Relaxed structures: Ga2AsSb

Films of Ga2AsSb with (100) faces were cut to different thicknesses. Each has the bulk's composition, and bare surfaces. Indices refer to the conventional cell of the ordered crystal (P21). On the tetragonal axes of the simpler crystal in which As and Sb aren't told apart, (100) is of the type {332}. The in-plane lattice was held at the bulk's, and all atoms relaxed.

Ga2AsSb (P21), relaxed in r2SCAN+D3(BJ):
{"group": "P2_1", "cell": {"a": 4.015, "b": 7.446, "c": 5.795, "beta": 108.33}, "sites": [["As", "2a", 0.1273, 0.9977, 0.1286], ["Ga", "2a", 0.1195, 0.7395, 0.6472], ["Ga", "2a", 0.3614, 0.2594, 0.8896], ["Sb", "2a", 0.376, 0.5033, 0.3744]]}

The (100) surface of Ga2AsSb (P21), 3.8 Å film, relaxed in r2SCAN:
8
Lattice="7.4934 0 0 0 5.8427 0 0 0 15.8976" pbc="T T F"
Ga 5.341 5.699 6.545
Sb 0.355 2.907 6.647
Ga 5.476 2.197 7.719
As 3.815 4.023 7.746
Ga 1.729 1.042 8.179
As 0.068 5.059 8.151
Sb 4.102 0.332 9.251
Ga 1.594 3.383 9.353

The (100) surface of Ga2AsSb (P21), 3.8 Å film, relaxed in PBEsol:
8
Lattice="7.4588 0 0 0 5.7795 0 0 0 15.8976" pbc="T T F"
Ga 5.641 5.598 6.604
Sb 0.288 3.014 6.798
As 3.677 4.042 7.284
Ga 5.312 2.206 7.632
Ga 1.582 0.998 8.266
As 7.406 4.942 8.614
Sb 4.018 0.19 9.099
Ga 1.912 3.385 9.293

The (100) surface of Ga2AsSb (P21), 7.6 Å film, relaxed in r2SCAN:
16
Lattice="7.4934 0 0 0 5.8427 0 0 0 19.7058" pbc="T T F"
Ga 5.795 5.78 6.401
Sb 0.195 2.977 6.558
As 3.554 4.255 7.301
Ga 5.425 2.746 7.931
Ga 1.272 1.327 8.38
As 0.043 4.97 8.353
Sb 3.915 0.62 8.762
Ga 2.282 4.159 9.511
Ga 6.028 3.621 10.194
Sb 0.168 1.318 10.944
Ga 5.019 0.611 11.326
As 3.79 2.81 11.353
Ga 1.678 5.034 11.775
As 7.3 3.525 12.405
Sb 3.942 4.803 13.148
Ga 2.048 2 13.304

The (100) surface of Ga2AsSb (P21), 7.6 Å film, relaxed in PBEsol:
16
Lattice="7.4588 0 0 0 5.7795 0 0 0 19.7058" pbc="T T F"
Sb 0.013 2.831 6.468
Ga 5.816 0.045 6.57
As 3.673 4.152 7.305
Ga 5.441 2.624 8.159
Ga 1.31 1.36 8.284
As 0.074 4.876 8.347
Sb 3.831 0.5 8.923
Ga 2.219 3.724 9.364
Ga 5.948 3.972 10.342
Sb 0.102 1.417 10.783
Ga 5.04 0.557 11.422
As 3.804 2.82 11.359
Ga 1.712 5.072 11.547
As 7.402 3.544 12.401
Ga 2.086 1.872 13.135
Sb 3.743 4.865 13.237

The (100) surface of Ga2AsSb (P21), 11.4 Å film, relaxed in r2SCAN+D3(BJ):
24
Lattice="7.444 0 0 0 5.7952 0 0 0 23.514" pbc="T T F"
Sb 6.819 1.563 6.043
Ga 6.499 4.439 6.544
As 3.982 4.009 7.361
Ga 1.17 1.079 7.914
Ga 5.441 2.094 8.268
As 0.392 4.715 8.786
Ga 2.247 3.057 8.96
Sb 3.865 0.128 9.186
Ga 5.703 4.272 10.319
Sb 7.24 1.609 10.578
As 3.532 2.724 11.209
Ga 1.495 5.369 11.165
Ga 5.217 1.056 12.349
As 7.254 3.702 12.305
Sb 3.518 4.817 12.936
Ga 1.981 2.154 13.195
Sb 0.143 0.502 14.328
Ga 5.969 3.369 14.554
As 4.114 1.71 14.728
Ga 1.719 4.332 15.246
Ga 4.892 5.347 15.6
As 0.26 2.417 16.153
Ga 2.777 1.987 16.97
Sb 3.097 4.862 17.471
